Triclinic CaMgGe4O10 from first principles

This crystal was built from CaGe2O5 (P-1) by replacing 50% of the Ca by Mg in an ordered pattern.

The geometry is from r2SCAN (VASP, 520 eV cutoff). Single-point runs followed with the hybrid HSE06@PBE (GPAW). Values from PBEsol (VASP) follow a separate relaxation.

Computing times, on virtual CPUs of a shared server
Method | k-points | One run
r2SCAN (VASP) | 6×6×4 | not given
r2SCAN (GPAW) | 6×6×4 | 17 min on 8 CPUs
PBEsol (VASP) | 6×6×4 | not given
mBJ (VASP) | 6×6×4 | not given
HSE06@PBE (GPAW) | 3×3×3 | 4.4 min on 6 CPUs
One run is the wall time to compute the 16-atom cell from scratch, at fixed geometry with those k-points, plus any analysis of its bands, orbitals and charges, which differs between methods.

In PBEsol, the valence edge lies off the points of symmetry and was only roughly located, which at times puts the hole mass 10% or more off.

Property | Method and value
Band gap (eV) | r2SCAN gives 3.29, HSE06@PBE gives 4.46, PBEsol gives 2.59
Formation energy (eV/atom) | r2SCAN gives −2.222, PBEsol gives −2.115
Volume per atom (Å³) | r2SCAN gives 10.97, PBEsol gives 10.97
Harmonic-mean electron mass (m_e) | r2SCAN gives 0.348, PBEsol gives 0.331
Harmonic-mean hole mass (m_e) | PBEsol gives 3.90

In r2SCAN the gap is nearly direct; the valence edge is mainly O p; the conduction edge is mainly Ge s and O s.

At 0 K, the machine-learned potential MACE-MPA-0 finds no imaginary vibration in a supercell of 32 atoms. Its r2SCAN energy of mixing from CaGe2O5 and MgGe2O5 in the P-1 structure is +18 meV/atom.

The crystal is triclinic (P1). Its primitive cell in fractional coordinates:
a, b, c = 5.286, 5.532, 6.899 Å; α, β, γ = 106.03°, 101.32°, 107.89°
O 0.9091 0.0651 0.2524
O 0.3713 0.218 0.5524
O 0.0834 0.944 0.7518
O 0.6053 0.7992 0.4691
O 0.3085 0.8835 0.0944
O 0.7186 0.1423 0.9265
O 0.3087 0.3561 0.1159
O 0.9383 0.3261 0.6246
O 0.0249 0.6545 0.357
O 0.7313 0.6482 0.9088
Mg 0.6638 0.2772 0.2222
Ca 0.3461 0.6884 0.7168
Ge 0.3073 0.677 0.2486
Ge 0.9879 0.9985 0.5009
Ge 0.6858 0.3206 0.7525
Ge 0.0096 0.0013 0.006